Relaxed structures: MgGa2O4

In MgGa2O4, every O atom was replaced by S or Se. Each began in the structure of MgGa2O4, and the atoms and the lattice relaxed within its symmetry.

MgGa2O4 (R3m), relaxed in HSE06 (VASP):
{"group": "R3m", "cell": {"a": 5.886, "c": 14.374}, "sites": [["Ga", "3a", 0, 0, 0.6185], ["Ga", "9b", 0.1708, 0.3416, 0.8305], ["Mg", "3a", 0, 0, 0.0001], ["Mg", "3a", 0, 0, 0.3772], ["O", "3a", 0, 0, 0.2404], ["O", "3a", 0, 0, 0.7531], ["O", "9b", 0.0246, 0.5123, 0.7561], ["O", "9b", 0.1753, 0.3506, 0.5763]]}

MgGa2O4 (R3m), relaxed in MS1 (VASP):
{"group": "R3m", "cell": {"a": 5.903, "c": 14.428}, "sites": [["Ga", "3a", 0, 0, 0.6182], ["Ga", "9b", 0.171, 0.342, 0.83], ["Mg", "3a", 0, 0, 0], ["Mg", "3a", 0, 0, 0.3773], ["O", "3a", 0, 0, 0.2408], ["O", "3a", 0, 0, 0.7531], ["O", "9b", 0.0247, 0.5124, 0.7561], ["O", "9b", 0.1753, 0.3507, 0.5767]]}

MgGa2O4 (R3m), relaxed in optB88-vdW (SIESTA):
{"group": "R3m", "cell": {"a": 5.984, "c": 14.584}, "sites": [["Ga", "3a", 0, 0, 0.6181], ["Ga", "9b", 0.171, 0.342, 0.8303], ["Mg", "3a", 0, 0, 0.0002], ["Mg", "3a", 0, 0, 0.3775], ["O", "3a", 0, 0, 0.2406], ["O", "3a", 0, 0, 0.7537], ["O", "9b", 0.0249, 0.5125, 0.7555], ["O", "9b", 0.1763, 0.3527, 0.5768]]}

MgGa2S4 (R3m), relaxed in PBEsol (VASP):
{"group": "R3m", "cell": {"a": 7.233, "c": 17.795}, "sites": [["Ga", "3a", 0, 0, 0.6179], ["Ga", "9b", 0.1726, 0.3452, 0.83], ["Mg", "3a", 0, 0, 0.0014], ["Mg", "3a", 0, 0, 0.3769], ["S", "3a", 0, 0, 0.2401], ["S", "3a", 0, 0, 0.7539], ["S", "9b", 0.0237, 0.5118, 0.7556], ["S", "9b", 0.1765, 0.353, 0.577]]}

MgGa2S4 (R3m), relaxed in r2SCAN (VASP):
{"group": "R3m", "cell": {"a": 7.257, "c": 17.839}, "sites": [["Ga", "3a", 0, 0, 0.382], ["Ga", "9b", 0.0124, 0.5062, 0.5035], ["Mg", "3a", 0, 0, 0.623], ["Mg", "3a", 0, 0, 0.9987], ["S", "3a", 0, 0, 0.2464], ["S", "3a", 0, 0, 0.7596], ["S", "9b", 0.0186, 0.5093, 0.7562], ["S", "9b", 0.1783, 0.3566, 0.5779]]}

MgGa2S4 (R3m), relaxed in MS1 (VASP):
{"group": "R3m", "cell": {"a": 7.288, "c": 17.913}, "sites": [["Ga", "3a", 0, 0, 0.618], ["Ga", "9b", 0.1733, 0.3466, 0.8303], ["Mg", "3a", 0, 0, 0.001], ["Mg", "3a", 0, 0, 0.3776], ["S", "3a", 0, 0, 0.2404], ["S", "3a", 0, 0, 0.7534], ["S", "9b", 0.0246, 0.5123, 0.7555], ["S", "9b", 0.1762, 0.3524, 0.5767]]}

MgGa2S4 (R3m), relaxed in optB88-vdW (SIESTA):
{"group": "R3m", "cell": {"a": 7.383, "c": 18.105}, "sites": [["Ga", "3a", 0, 0, 0.3818], ["Ga", "9b", 0.0124, 0.5062, 0.5034], ["Mg", "3a", 0, 0, 0.6221], ["Mg", "3a", 0, 0, 0.9988], ["S", "3a", 0, 0, 0.246], ["S", "3a", 0, 0, 0.7589], ["S", "9b", 0.0209, 0.5104, 0.7558], ["S", "9b", 0.1786, 0.3573, 0.579]]}

MgGa2Se4 (R3m), relaxed in PBEsol (VASP):
{"group": "R3m", "cell": {"a": 7.637, "c": 18.81}, "sites": [["Ga", "3a", 0, 0, 0.3818], ["Ga", "9b", 0.012, 0.506, 0.5033], ["Mg", "3a", 0, 0, 0.6228], ["Mg", "3a", 0, 0, 0.9982], ["Se", "3a", 0, 0, 0.2456], ["Se", "3a", 0, 0, 0.7597], ["Se", "9b", 0.0221, 0.5111, 0.7563], ["Se", "9b", 0.1787, 0.3573, 0.5784]]}

MgGa2Se4 (R3m), relaxed in r2SCAN (VASP):
{"group": "R3m", "cell": {"a": 7.662, "c": 18.842}, "sites": [["Ga", "3a", 0, 0, 0.6181], ["Ga", "9b", 0.1731, 0.3463, 0.8299], ["Mg", "3a", 0, 0, 0.0016], ["Mg", "3a", 0, 0, 0.3776], ["Se", "3a", 0, 0, 0.2407], ["Se", "3a", 0, 0, 0.7539], ["Se", "9b", 0.0235, 0.5117, 0.7548], ["Se", "9b", 0.177, 0.354, 0.5773]]}

MgGa2Se4 (R3m), relaxed in optB88-vdW (SIESTA):
{"group": "R3m", "cell": {"a": 7.808, "c": 19.157}, "sites": [["Ga", "3a", 0, 0, 0.381], ["Ga", "9b", 0.0128, 0.5064, 0.5033], ["Mg", "3a", 0, 0, 0.6214], ["Mg", "3a", 0, 0, 0.999], ["Se", "3a", 0, 0, 0.2454], ["Se", "3a", 0, 0, 0.7586], ["Se", "9b", 0.0216, 0.5108, 0.7558], ["Se", "9b", 0.1788, 0.3576, 0.5799]]}
